Relaxed structures: Cu9Zn2Ge

In Cu9Zn2Ge, every Zn atom was replaced by Cd, In or Hg. Each began in the structure of Cu9Zn2Ge, and the atoms and the lattice relaxed within its symmetry.

Cu9Zn2Ge (P4/mmm), relaxed in PBEsol (our DFT code):
{"group": "P4/mmm", "cell": {"a": 3.681, "c": 10.554}, "sites": [["Cu", "1a", 0, 0, 0], ["Cu", "2e", 0, 0.5, 0.5], ["Cu", "2g", 0, 0, 0.334], ["Cu", "4i", 0, 0.5, 0.1677], ["Ge", "1c", 0.5, 0.5, 0], ["Zn", "2h", 0.5, 0.5, 0.3344]]}

Cu9Zn2Ge (P4/mmm), relaxed in optB88-vdW (VASP):
{"group": "P4/mmm", "cell": {"a": 3.746, "c": 10.771}, "sites": [["Cu", "1a", 0, 0, 0], ["Cu", "2e", 0, 0.5, 0.5], ["Cu", "2g", 0, 0, 0.334], ["Cu", "4i", 0, 0.5, 0.1682], ["Ge", "1c", 0.5, 0.5, 0], ["Zn", "2h", 0.5, 0.5, 0.3347]]}

Cu9Zn2Ge (P4/mmm), relaxed in r2SCAN+SOC (our DFT code):
{"group": "P4/mmm", "cell": {"a": 3.703, "c": 10.548}, "sites": [["Cu", "1a", 0, 0, 0], ["Cu", "2e", 0, 0.5, 0.5], ["Cu", "2g", 0, 0, 0.334], ["Cu", "4i", 0, 0.5, 0.1676], ["Ge", "1c", 0.5, 0.5, 0], ["Zn", "2h", 0.5, 0.5, 0.3343]]}

Cu9Zn2Ge (P4/mmm), relaxed in MS0 (VASP):
{"group": "P4/mmm", "cell": {"a": 3.672, "c": 10.535}, "sites": [["Cu", "1a", 0, 0, 0], ["Cu", "2e", 0, 0.5, 0.5], ["Cu", "2g", 0, 0, 0.3325], ["Cu", "4i", 0, 0.5, 0.1679], ["Ge", "1c", 0.5, 0.5, 0], ["Zn", "2h", 0.5, 0.5, 0.3347]]}

Cu9Zn2Ge (P4/mmm), relaxed in HSE06 (our DFT code):
{"group": "P4/mmm", "cell": {"a": 3.761, "c": 10.651}, "sites": [["Cu", "1a", 0, 0, 0], ["Cu", "2e", 0, 0.5, 0.5], ["Cu", "2g", 0, 0, 0.3333], ["Cu", "4i", 0, 0.5, 0.1657], ["Ge", "1c", 0.5, 0.5, 0], ["Zn", "2h", 0.5, 0.5, 0.3329]]}

Cu9Zn2Ge (P4/mmm), relaxed in HISS (our DFT code):
{"group": "P4/mmm", "cell": {"a": 3.755, "c": 10.596}, "sites": [["Cu", "1a", 0, 0, 0], ["Cu", "2e", 0, 0.5, 0.5], ["Cu", "2g", 0, 0, 0.3331], ["Cu", "4i", 0, 0.5, 0.165], ["Ge", "1c", 0.5, 0.5, 0], ["Zn", "2h", 0.5, 0.5, 0.3325]]}

Cu9Zn2Ge (P4/mmm), relaxed in WC (SIESTA):
{"group": "P4/mmm", "cell": {"a": 3.691, "c": 10.496}, "sites": [["Cu", "1a", 0, 0, 0], ["Cu", "2e", 0, 0.5, 0.5], ["Cu", "2g", 0, 0, 0.3346], ["Cu", "4i", 0, 0.5, 0.1694], ["Ge", "1c", 0.5, 0.5, 0], ["Zn", "2h", 0.5, 0.5, 0.3351]]}

Cu9Cd2Ge (P4/mmm), relaxed in PBEsol (our DFT code):
{"group": "P4/mmm", "cell": {"a": 3.782, "c": 10.848}, "sites": [["Cd", "2h", 0.5, 0.5, 0.3293], ["Cu", "1a", 0, 0, 0], ["Cu", "2e", 0, 0.5, 0.5], ["Cu", "2g", 0, 0, 0.3272], ["Cu", "4i", 0, 0.5, 0.1557], ["Ge", "1c", 0.5, 0.5, 0]]}

Cu9Cd2Ge (P4/mmm), relaxed in r2SCAN+SOC (our DFT code):
{"group": "P4/mmm", "cell": {"a": 3.809, "c": 10.862}, "sites": [["Cd", "2h", 0.5, 0.5, 0.329], ["Cu", "1a", 0, 0, 0], ["Cu", "2e", 0, 0.5, 0.5], ["Cu", "2g", 0, 0, 0.327], ["Cu", "4i", 0, 0.5, 0.1551], ["Ge", "1c", 0.5, 0.5, 0]]}

Cu9Cd2Ge (P4/mmm), relaxed in HISS (our DFT code):
{"group": "P4/mmm", "cell": {"a": 3.86, "c": 10.909}, "sites": [["Cd", "2h", 0.5, 0.5, 0.3278], ["Cu", "1a", 0, 0, 0], ["Cu", "2e", 0, 0.5, 0.5], ["Cu", "2g", 0, 0, 0.3262], ["Cu", "4i", 0, 0.5, 0.1533], ["Ge", "1c", 0.5, 0.5, 0]]}

Cu9Cd2Ge (P4/mmm), relaxed in WC (SIESTA):
{"group": "P4/mmm", "cell": {"a": 3.789, "c": 10.874}, "sites": [["Cd", "2h", 0.5, 0.5, 0.3296], ["Cu", "1a", 0, 0, 0], ["Cu", "2e", 0, 0.5, 0.5], ["Cu", "2g", 0, 0, 0.3266], ["Cu", "4i", 0, 0.5, 0.1568], ["Ge", "1c", 0.5, 0.5, 0]]}

Cu9In2Ge (P4/mmm), relaxed in PBEsol (our DFT code):
{"group": "P4/mmm", "cell": {"a": 3.755, "c": 11.179}, "sites": [["Cu", "1a", 0, 0, 0], ["Cu", "2e", 0, 0.5, 0.5], ["Cu", "2g", 0, 0, 0.3254], ["Cu", "4i", 0, 0.5, 0.1554], ["Ge", "1c", 0.5, 0.5, 0], ["In", "2h", 0.5, 0.5, 0.329]]}

Cu9In2Ge (P4/mmm), relaxed in r2SCAN+SOC (our DFT code):
{"group": "P4/mmm", "cell": {"a": 3.769, "c": 11.247}, "sites": [["Cu", "1a", 0, 0, 0], ["Cu", "2e", 0, 0.5, 0.5], ["Cu", "2g", 0, 0, 0.3249], ["Cu", "4i", 0, 0.5, 0.1551], ["Ge", "1c", 0.5, 0.5, 0], ["In", "2h", 0.5, 0.5, 0.3289]]}

Cu9In2Ge (P4/mmm), relaxed in HISS (our DFT code):
{"group": "P4/mmm", "cell": {"a": 3.815, "c": 11.246}, "sites": [["Cu", "1a", 0, 0, 0], ["Cu", "2e", 0, 0.5, 0.5], ["Cu", "2g", 0, 0, 0.3243], ["Cu", "4i", 0, 0.5, 0.1545], ["Ge", "1c", 0.5, 0.5, 0], ["In", "2h", 0.5, 0.5, 0.3286]]}

Cu9In2Ge (P4/mmm), relaxed in WC (SIESTA):
{"group": "P4/mmm", "cell": {"a": 3.778, "c": 11.231}, "sites": [["Cu", "1a", 0, 0, 0], ["Cu", "2e", 0, 0.5, 0.5], ["Cu", "2g", 0, 0, 0.3238], ["Cu", "4i", 0, 0.5, 0.155], ["Ge", "1c", 0.5, 0.5, 0], ["In", "2h", 0.5, 0.5, 0.3288]]}

Cu9Hg2Ge (P4/mmm), relaxed in PBEsol (our DFT code):
{"group": "P4/mmm", "cell": {"a": 3.769, "c": 11.046}, "sites": [["Cu", "1a", 0, 0, 0], ["Cu", "2e", 0, 0.5, 0.5], ["Cu", "2g", 0, 0, 0.3246], ["Cu", "4i", 0, 0.5, 0.1546], ["Ge", "1c", 0.5, 0.5, 0], ["Hg", "2h", 0.5, 0.5, 0.3294]]}

Cu9Hg2Ge (P4/mmm), relaxed in optB88-vdW (VASP):
{"group": "P4/mmm", "cell": {"a": 3.843, "c": 11.296}, "sites": [["Cu", "1a", 0, 0, 0], ["Cu", "2e", 0, 0.5, 0.5], ["Cu", "2g", 0, 0, 0.3232], ["Cu", "4i", 0, 0.5, 0.1538], ["Ge", "1c", 0.5, 0.5, 0], ["Hg", "2h", 0.5, 0.5, 0.3295]]}

Cu9Hg2Ge (P4/mmm), relaxed in r2SCAN+SOC (our DFT code):
{"group": "P4/mmm", "cell": {"a": 3.787, "c": 11.086}, "sites": [["Cu", "1a", 0, 0, 0], ["Cu", "2e", 0, 0.5, 0.5], ["Cu", "2g", 0, 0, 0.3245], ["Cu", "4i", 0, 0.5, 0.1544], ["Ge", "1c", 0.5, 0.5, 0], ["Hg", "2h", 0.5, 0.5, 0.3294]]}

Cu9Hg2Ge (P4/mmm), relaxed in HSE06 (our DFT code):
{"group": "P4/mmm", "cell": {"a": 3.859, "c": 11.071}, "sites": [["Cu", "1a", 0, 0, 0], ["Cu", "2e", 0, 0.5, 0.5], ["Cu", "2g", 0, 0, 0.3242], ["Cu", "4i", 0, 0.5, 0.1532], ["Ge", "1c", 0.5, 0.5, 0], ["Hg", "2h", 0.5, 0.5, 0.3285]]}

Cu9Hg2Ge (P4/mmm), relaxed in HISS (our DFT code):
{"group": "P4/mmm", "cell": {"a": 3.852, "c": 11.039}, "sites": [["Cu", "1a", 0, 0, 0], ["Cu", "2e", 0, 0.5, 0.5], ["Cu", "2g", 0, 0, 0.3236], ["Cu", "4i", 0, 0.5, 0.1525], ["Ge", "1c", 0.5, 0.5, 0], ["Hg", "2h", 0.5, 0.5, 0.3282]]}

Cu9Hg2Ge (P4/mmm), relaxed in WC (SIESTA):
{"group": "P4/mmm", "cell": {"a": 3.78, "c": 11.028}, "sites": [["Cu", "1a", 0, 0, 0], ["Cu", "2e", 0, 0.5, 0.5], ["Cu", "2g", 0, 0, 0.3246], ["Cu", "4i", 0, 0.5, 0.1556], ["Ge", "1c", 0.5, 0.5, 0], ["Hg", "2h", 0.5, 0.5, 0.3292]]}

Cu9Hg2Ge (P4/mmm), held on the lattice of Cu9Zn2Ge, relaxed in r2SCAN (our DFT code):
{"group": "P4/mmm", "cell": {"a": 3.703, "c": 10.549}, "sites": [["Cu", "1a", 0, 0, 0], ["Cu", "2e", 0, 0.5, 0.5], ["Cu", "2g", 0, 0, 0.3264], ["Cu", "4i", 0, 0.5, 0.1543], ["Ge", "1c", 0.5, 0.5, 0], ["Hg", "2h", 0.5, 0.5, 0.3287]]}

Cu9Hg2Ge (P4/mmm), held on the lattice of Cu9Zn2Ge, relaxed in PBEsol (our DFT code):
{"group": "P4/mmm", "cell": {"a": 3.681, "c": 10.554}, "sites": [["Cu", "1a", 0, 0, 0], ["Cu", "2e", 0, 0.5, 0.5], ["Cu", "2g", 0, 0, 0.3264], ["Cu", "4i", 0, 0.5, 0.1548], ["Ge", "1c", 0.5, 0.5, 0], ["Hg", "2h", 0.5, 0.5, 0.3289]]}

Cu9Hg2Ge (P4/mmm), held on the lattice of Cu9Zn2Ge, relaxed in r2SCAN+SOC (our DFT code):
{"group": "P4/mmm", "cell": {"a": 3.703, "c": 10.55}, "sites": [["Cu", "1a", 0, 0, 0], ["Cu", "2e", 0, 0.5, 0.5], ["Cu", "2g", 0, 0, 0.3264], ["Cu", "4i", 0, 0.5, 0.1547], ["Ge", "1c", 0.5, 0.5, 0], ["Hg", "2h", 0.5, 0.5, 0.329]]}

Cu9Hg2Ge (P4/mmm), held on the lattice of Cu9Zn2Ge, relaxed in HISS (our DFT code):
{"group": "P4/mmm", "cell": {"a": 3.755, "c": 10.596}, "sites": [["Cu", "1a", 0, 0, 0], ["Cu", "2e", 0, 0.5, 0.5], ["Cu", "2g", 0, 0, 0.3256], ["Cu", "4i", 0, 0.5, 0.1534], ["Ge", "1c", 0.5, 0.5, 0], ["Hg", "2h", 0.5, 0.5, 0.3281]]}

Cu9Hg2Ge (P4/mmm), held on the lattice of Cu9Zn2Ge, relaxed in WC (SIESTA):
{"group": "P4/mmm", "cell": {"a": 3.691, "c": 10.496}, "sites": [["Cu", "1a", 0, 0, 0], ["Cu", "2e", 0, 0.5, 0.5], ["Cu", "2g", 0, 0, 0.3254], ["Cu", "4i", 0, 0.5, 0.1556], ["Ge", "1c", 0.5, 0.5, 0], ["Hg", "2h", 0.5, 0.5, 0.3292]]}
